Relaxed structures: Sc4HfTiO10

One point defect at a time was put into Sc4HfTiO10: O vacancy (site 5 of 10); Ti-on-Sc antisite (site 2 of 4); Sc vacancy (site 3 of 4). The perfect cell has 48 atoms. Its lattice was held, and the atoms relaxed.

Sc4HfTiO10 (Cm), relaxed in r2SCAN:
{"group": "Cm", "cell": {"a": 10.265, "b": 3.897, "c": 10.353, "beta": 90.82}, "sites": [["Hf", "2a", 0.3641, 0, 0.5624], ["O", "2a", 0.0496, 0.5, 0.6159], ["O", "2a", 0.0512, 0.5, 0.893], ["O", "2a", 0.1851, 0, 0.0693], ["O", "2a", 0.1992, 0, 0.4246], ["O", "2a", 0.2319, 0.5, 0.2384], ["O", "2a", 0.2684, 0, 0.7496], ["O", "2a", 0.2993, 0.5, 0.9371], ["O", "2a", 0.3075, 0.5, 0.5743], ["O", "2a", 0.4495, 0, 0.3846], ["O", "2a", 0.4649, 0, 0.1182], ["Sc", "2a", 0.1368, 0.5, 0.4305], ["Sc", "2a", 0.1905, 0.5, 0.7555], ["Sc", "2a", 0.3077, 0, 0.2462], ["Sc", "2a", 0.3611, 0, 0.9406], ["Ti", "2a", 0.1333, 0.5, 0.0598]]}

Sc4HfTiO10 (Cm), relaxed in r2SCAN+D3(BJ):
{"group": "Cm", "cell": {"a": 10.237, "b": 3.887, "c": 10.324, "beta": 90.84}, "sites": [["Hf", "2a", 0.3642, 0, 0.5624], ["O", "2a", 0.0498, 0.5, 0.616], ["O", "2a", 0.0511, 0.5, 0.8927], ["O", "2a", 0.1846, 0, 0.0692], ["O", "2a", 0.1989, 0, 0.4245], ["O", "2a", 0.2319, 0.5, 0.2383], ["O", "2a", 0.2685, 0, 0.7498], ["O", "2a", 0.2995, 0.5, 0.9374], ["O", "2a", 0.3076, 0.5, 0.5743], ["O", "2a", 0.4495, 0, 0.3843], ["O", "2a", 0.4647, 0, 0.1184], ["Sc", "2a", 0.1368, 0.5, 0.4304], ["Sc", "2a", 0.1907, 0.5, 0.7555], ["Sc", "2a", 0.3076, 0, 0.2461], ["Sc", "2a", 0.3612, 0, 0.9407], ["Ti", "2a", 0.1333, 0.5, 0.0599]]}

A neutral O vacancy (site 5 of 10) in Sc4HfTiO10 (Cm), 48-atom cell, relaxed in r2SCAN:
47
Lattice="-5.1323 5.8456 -0.0365 -5.1323 -5.8456 -0.0365 0.0739 0 10.3524" pbc="T T T"
Ti -6.503 -3.903 0.573
Ti -6.51 0 0.573
Ti -6.503 3.903 0.573
O -7.032 -1.954 0.665
O -1.905 0 0.711
O -7.032 1.954 0.665
O -4.767 -3.892 1.186
O -4.775 0 1.201
O -4.767 3.892 1.186
O -7.512 0 2.396
Sc -8.281 -1.958 2.482
O -2.375 -1.942 2.451
Sc -3.163 0 2.545
O -2.375 1.942 2.451
Sc -8.281 1.958 2.482
O -4.583 -3.918 3.953
O -4.605 0 4.009
O -4.583 3.918 3.953
O -7.147 -1.963 4.332
O -7.147 1.963 4.332
Sc -6.503 -3.909 4.412
Sc -6.524 0 4.367
O -2.043 0 4.378
Sc -6.503 3.909 4.412
Hf -3.681 -3.903 5.796
Hf -3.698 0 5.835
Hf -3.681 3.903 5.796
O -3.123 -1.947 5.932
O -8.141 0 5.888
O -3.123 1.947 5.932
O -5.584 -3.962 6.336
O -5.584 3.962 6.336
O -7.813 -1.943 7.7
O -2.718 0 7.745
O -7.813 1.943 7.7
Sc -1.891 -1.948 7.809
Sc -6.998 0 7.758
Sc -1.891 1.948 7.809
O -5.592 -3.91 9.204
O -5.588 0 9.196
O -5.592 3.91 9.204
O -8.129 0 9.631
Sc -3.635 -3.9 9.706
O -3.003 -1.949 9.674
Sc -3.644 0 9.715
O -3.003 1.949 9.674
Sc -3.635 3.9 9.706

A neutral O vacancy (site 5 of 10) in Sc4HfTiO10 (Cm), 48-atom cell, relaxed in PBEsol:
47
Lattice="-5.1143 5.8257 -0.0369 -5.1143 -5.8257 -0.0369 0.0748 0 10.3009" pbc="T T T"
Ti -6.483 -3.89 0.567
Ti -6.489 0 0.569
Ti -6.483 3.89 0.567
O -7.011 -1.946 0.659
O -1.9 0 0.707
O -7.011 1.946 0.659
O -4.749 -3.876 1.183
O -4.756 0 1.197
O -4.749 3.876 1.183
O -2.362 -1.935 2.442
O -7.48 0 2.389
O -2.362 1.935 2.442
Sc -8.244 -1.952 2.467
Sc -3.146 0 2.53
Sc -8.244 1.952 2.467
O -4.568 -3.91 3.927
O -4.568 3.91 3.927
O -4.592 0 3.982
O -7.121 -1.956 4.306
Sc -6.502 0 4.338
O -7.121 1.956 4.306
Sc -6.479 -3.894 4.392
O -2.04 0 4.358
Sc -6.479 3.894 4.392
Hf -3.665 -3.892 5.765
Hf -3.672 0 5.799
Hf -3.665 3.892 5.765
O -3.105 -1.943 5.903
O -8.097 0 5.862
O -3.105 1.943 5.903
O -5.567 -3.952 6.303
O -5.567 3.952 6.303
O -7.789 -1.937 7.667
Sc -6.988 0 7.731
O -2.713 0 7.708
O -7.789 1.937 7.667
Sc -1.89 -1.942 7.772
Sc -1.89 1.942 7.772
O -5.566 0 9.141
O -5.569 -3.898 9.153
O -5.569 3.898 9.153
O -2.99 -1.942 9.626
O -8.102 0 9.576
O -2.99 1.942 9.626
Sc -3.625 -3.885 9.663
Sc -3.633 0 9.669
Sc -3.625 3.885 9.663

A neutral O vacancy (site 5 of 10) in Sc4HfTiO10 (Cm), 48-atom cell, relaxed in r2SCAN+D3(BJ):
47
Lattice="-5.1182 5.8312 -0.0373 -5.1182 -5.8312 -0.0373 0.0754 0 10.3236" pbc="T T T"
Ti -6.485 -3.893 0.571
Ti -6.492 0 0.57
Ti -6.485 3.893 0.571
O -7.007 -1.948 0.661
O -1.895 0 0.708
O -7.007 1.948 0.661
O -4.751 -3.883 1.184
O -4.761 0 1.2
O -4.751 3.883 1.184
O -2.367 -1.937 2.443
O -7.492 0 2.387
O -2.367 1.937 2.443
Sc -8.257 -1.954 2.473
Sc -3.154 0 2.538
Sc -8.257 1.954 2.473
O -4.571 -3.909 3.939
O -4.571 3.909 3.939
O -4.593 0 3.995
O -7.125 -1.959 4.319
O -7.125 1.959 4.319
Sc -6.486 -3.901 4.398
Sc -6.508 0 4.352
O -2.038 0 4.367
Sc -6.486 3.901 4.398
Hf -3.671 -3.894 5.78
Hf -3.697 0 5.823
Hf -3.671 3.894 5.78
O -3.119 -1.942 5.917
O -8.117 0 5.87
O -3.119 1.942 5.917
O -5.571 -3.956 6.318
O -5.571 3.956 6.318
O -7.787 -1.938 7.678
Sc -6.97 0 7.729
O -2.712 0 7.726
O -7.787 1.938 7.678
Sc -1.887 -1.942 7.787
Sc -1.887 1.942 7.787
O -5.573 -3.902 9.174
O -5.567 0 9.165
O -5.573 3.902 9.174
O -8.103 0 9.604
Sc -3.623 -3.892 9.677
O -2.994 -1.945 9.651
Sc -3.631 0 9.69
O -2.994 1.945 9.651
Sc -3.623 3.892 9.677

A neutral Ti-on-Sc antisite (site 2 of 4) in Sc4HfTiO10 (Cm), 48-atom cell, spin-polarized, relaxed in r2SCAN:
48
Lattice="-5.1323 5.8456 -0.0365 -5.1323 -5.8456 -0.0365 0.0739 0 10.3524" pbc="T T T"
Ti -6.507 -3.892 0.57
Ti -6.522 0 0.609
Ti -6.507 3.892 0.57
O -7.058 -1.998 0.669
O -1.937 0 0.688
O -7.058 1.998 0.669
O -4.742 0 1.136
O -4.757 -3.903 1.184
O -4.757 3.903 1.184
O -7.522 0 2.444
Sc -8.282 -1.964 2.483
O -2.373 -1.929 2.479
Sc -3.173 0 2.516
O -2.373 1.929 2.479
Sc -8.282 1.964 2.483
O -4.586 -3.913 3.959
O -4.612 0 3.986
O -4.586 3.913 3.959
Sc -6.508 -3.906 4.416
O -7.145 -1.958 4.357
Sc -6.538 0 4.402
O -2.047 0 4.428
O -7.145 1.958 4.357
Sc -6.508 3.906 4.416
Hf -3.689 -3.909 5.795
Hf -3.702 0 5.823
Hf -3.689 3.909 5.795
O -8.227 0 5.903
O -3.135 -1.959 5.967
O -3.135 1.959 5.967
O -5.586 -3.909 6.336
O -5.586 3.909 6.336
O -5.643 0 6.408
O -7.727 -1.858 7.7
O -2.671 0 7.726
O -7.727 1.858 7.7
Sc -1.875 -1.956 7.813
Ti -6.968 0 7.797
Sc -1.875 1.956 7.813
O -5.626 0 9.068
O -5.579 -3.913 9.198
O -5.579 3.913 9.198
O -3.021 -1.954 9.62
O -8.098 0 9.573
O -3.021 1.954 9.62
Sc -3.628 -3.903 9.712
Sc -3.642 0 9.682
Sc -3.628 3.903 9.712

A neutral Ti-on-Sc antisite (site 2 of 4) in Sc4HfTiO10 (Cm), 48-atom cell, spin-polarized, relaxed in PBEsol:
48
Lattice="-5.1143 5.8257 -0.0369 -5.1143 -5.8257 -0.0369 0.0748 0 10.3009" pbc="T T T"
Ti -6.488 -3.882 0.566
Ti -6.504 0 0.595
Ti -6.488 3.882 0.566
O -7.023 -1.96 0.663
O -1.933 0 0.689
O -7.023 1.96 0.663
O -4.741 0 1.138
O -4.731 -3.895 1.177
O -4.731 3.895 1.177
O -7.475 0 2.423
Sc -8.246 -1.953 2.465
O -2.365 -1.929 2.465
Sc -3.151 0 2.506
O -2.365 1.929 2.465
Sc -8.246 1.953 2.465
O -4.572 -3.907 3.931
O -4.572 3.907 3.931
O -4.597 0 3.959
O -7.12 -1.947 4.331
O -7.12 1.947 4.331
Sc -6.486 -3.891 4.394
Sc -6.511 0 4.39
O -2.04 0 4.393
Sc -6.486 3.891 4.394
Hf -3.676 -3.894 5.763
Hf -3.689 0 5.792
Hf -3.676 3.894 5.763
O -3.117 -1.951 5.932
O -8.187 0 5.889
O -3.117 1.951 5.932
O -5.572 -3.895 6.3
O -5.572 3.895 6.3
O -5.618 0 6.383
O -7.708 -1.86 7.663
O -2.668 0 7.696
O -7.708 1.86 7.663
Sc -1.873 -1.951 7.778
Ti -6.967 0 7.756
Sc -1.873 1.951 7.778
O -5.609 0 9.042
O -5.552 -3.897 9.141
O -5.552 3.897 9.141
O -8.068 0 9.518
O -3.003 -1.948 9.584
Sc -3.629 0 9.639
O -3.003 1.948 9.584
Sc -3.618 -3.89 9.667
Sc -3.618 3.89 9.667

A neutral Ti-on-Sc antisite (site 2 of 4) in Sc4HfTiO10 (Cm), 48-atom cell, spin-polarized, relaxed in r2SCAN+D3(BJ):
48
Lattice="-5.1182 5.8312 -0.0373 -5.1182 -5.8312 -0.0373 0.0754 0 10.3236" pbc="T T T"
Ti -6.49 -3.883 0.569
Ti -6.504 0 0.605
Ti -6.49 3.883 0.569
O -7.033 -1.989 0.664
O -1.927 0 0.686
O -7.033 1.989 0.664
O -4.729 0 1.137
O -4.742 -3.895 1.182
O -4.742 3.895 1.182
O -7.499 0 2.435
Sc -8.257 -1.958 2.473
O -2.365 -1.925 2.47
Sc -3.162 0 2.508
O -2.365 1.925 2.47
Sc -8.257 1.958 2.473
O -4.572 -3.905 3.944
O -4.572 3.905 3.944
O -4.598 0 3.971
O -7.122 -1.952 4.343
O -7.122 1.952 4.343
Sc -6.49 -3.897 4.4
Sc -6.518 0 4.388
O -2.038 0 4.414
Sc -6.49 3.897 4.4
Hf -3.678 -3.899 5.78
Hf -3.692 0 5.807
Hf -3.678 3.899 5.78
O -3.127 -1.954 5.949
O -8.202 0 5.891
O -3.127 1.954 5.949
O -5.572 -3.9 6.318
O -5.572 3.9 6.318
O -5.628 0 6.39
O -7.706 -1.856 7.679
O -2.664 0 7.706
O -7.706 1.856 7.679
Sc -1.871 -1.951 7.792
Ti -6.953 0 7.774
Sc -1.871 1.951 7.792
O -5.608 0 9.043
O -5.56 -3.904 9.168
O -5.56 3.904 9.168
O -8.076 0 9.544
O -3.013 -1.949 9.598
O -3.013 1.949 9.598
Sc -3.617 -3.893 9.684
Sc -3.633 0 9.655
Sc -3.617 3.893 9.684

A neutral Sc vacancy (site 3 of 4) in Sc4HfTiO10 (Cm), 48-atom cell, spin-polarized, relaxed in r2SCAN:
47
Lattice="-5.1323 5.8456 -0.0365 -5.1323 -5.8456 -0.0365 0.0739 0 10.3524" pbc="T T T"
Ti -6.496 -3.79 0.638
O -7.047 -1.915 0.629
Ti -6.488 0 0.571
O -1.682 0 0.607
O -7.047 1.915 0.629
Ti -6.496 3.79 0.638
O -4.728 -3.786 1.165
O -4.868 0 1.205
O -4.728 3.786 1.165
O -2.166 -2.028 2.389
O -7.579 0 2.417
O -2.166 2.028 2.389
Sc -8.299 -1.968 2.48
Sc -8.299 1.968 2.48
O -4.606 -3.902 3.942
O -4.606 3.902 3.942
O -4.659 0 4.073
O -7.195 -1.962 4.336
O -7.195 1.962 4.336
Sc -6.537 -3.925 4.36
Sc -6.637 0 4.366
Sc -6.537 3.925 4.36
O -1.975 0 4.567
Hf -3.718 -3.888 5.797
Hf -3.718 3.888 5.797
O -8.257 0 5.876
Hf -3.623 0 5.851
O -3.127 -1.964 5.956
O -3.127 1.964 5.956
O -5.595 0 6.234
O -5.614 -3.892 6.339
O -5.614 3.892 6.339
O -7.823 -1.95 7.697
O -7.823 1.95 7.697
Sc -1.908 -1.939 7.825
Sc -7.018 0 7.755
O -2.723 0 7.78
Sc -1.908 1.939 7.825
O -5.583 -3.928 9.186
O -5.573 0 9.169
O -5.583 3.928 9.186
O -8.169 0 9.567
Sc -3.641 -3.9 9.68
O -2.983 -1.941 9.721
O -2.983 1.941 9.721
Sc -3.641 3.9 9.68
Sc -3.662 0 9.858

A neutral Sc vacancy (site 3 of 4) in Sc4HfTiO10 (Cm), 48-atom cell, spin-polarized, relaxed in PBEsol:
47
Lattice="-5.1143 5.8257 -0.0369 -5.1143 -5.8257 -0.0369 0.0748 0 10.3009" pbc="T T T"
Ti -6.495 -3.897 0.615
O -7.034 -1.92 0.635
Ti -6.481 0 0.563
O -1.733 0 0.594
O -7.034 1.92 0.635
Ti -6.495 3.897 0.615
O -4.723 -3.859 1.161
O -4.858 0 1.208
O -4.723 3.859 1.161
O -2.145 -2.042 2.393
O -7.546 0 2.412
O -2.145 2.042 2.393
Sc -8.264 -1.944 2.455
Sc -8.264 1.944 2.455
O -4.591 -3.886 3.915
O -4.591 3.886 3.915
O -4.645 0 4.069
Sc -6.513 -3.912 4.348
O -7.166 -1.953 4.308
Sc -6.592 0 4.344
O -7.166 1.953 4.308
Sc -6.513 3.912 4.348
O -1.962 0 4.523
Hf -3.693 -3.876 5.764
Hf -3.602 0 5.799
Hf -3.693 3.876 5.764
O -3.094 -1.958 5.923
O -8.213 0 5.85
O -3.094 1.958 5.923
O -5.57 0 6.232
O -5.587 -3.877 6.309
O -5.587 3.877 6.309
O -7.802 -1.943 7.661
Sc -7.003 0 7.724
O -2.707 0 7.744
O -7.802 1.943 7.661
Sc -1.906 -1.934 7.785
Sc -1.906 1.934 7.785
O -5.552 -3.85 9.122
O -5.553 0 9.126
O -5.552 3.85 9.122
O -8.141 0 9.515
Sc -3.623 -3.879 9.644
Sc -3.623 3.879 9.644
O -2.972 -1.931 9.666
O -2.972 1.931 9.666
Sc -3.637 0 9.826

A neutral Sc vacancy (site 3 of 4) in Sc4HfTiO10 (Cm), 48-atom cell, spin-polarized, relaxed in r2SCAN+D3(BJ):
47
Lattice="-5.1182 5.8312 -0.0373 -5.1182 -5.8312 -0.0373 0.0754 0 10.3236" pbc="T T T"
Ti -6.48 -3.785 0.638
O -7.025 -1.911 0.628
Ti -6.469 0 0.575
O -1.674 0 0.607
O -7.025 1.911 0.628
Ti -6.48 3.785 0.638
O -4.715 -3.774 1.164
O -4.851 0 1.214
O -4.715 3.774 1.164
O -2.168 -2.012 2.384
O -7.56 0 2.406
O -2.168 2.012 2.384
Sc -8.274 -1.967 2.47
Sc -8.274 1.967 2.47
O -4.592 -3.891 3.927
O -4.592 3.891 3.927
O -4.635 0 4.043
Sc -6.519 -3.914 4.344
O -7.169 -1.957 4.32
Sc -6.611 0 4.346
O -7.169 1.957 4.32
Sc -6.519 3.914 4.344
O -1.967 0 4.548
Hf -3.707 -3.88 5.78
Hf -3.615 0 5.832
Hf -3.707 3.88 5.78
O -3.118 -1.959 5.937
O -8.232 0 5.857
O -3.118 1.959 5.937
O -5.581 0 6.213
O -5.6 -3.885 6.321
O -5.6 3.885 6.321
O -7.799 -1.945 7.676
Sc -6.994 0 7.734
O -7.799 1.945 7.676
Sc -1.905 -1.932 7.804
O -2.72 0 7.759
Sc -1.905 1.932 7.804
O -5.552 0 9.145
O -5.567 -3.928 9.157
O -5.567 3.928 9.157
O -8.144 0 9.543
Sc -3.63 -3.892 9.653
O -2.975 -1.936 9.697
O -2.975 1.936 9.697
Sc -3.63 3.892 9.653
Sc -3.649 0 9.838
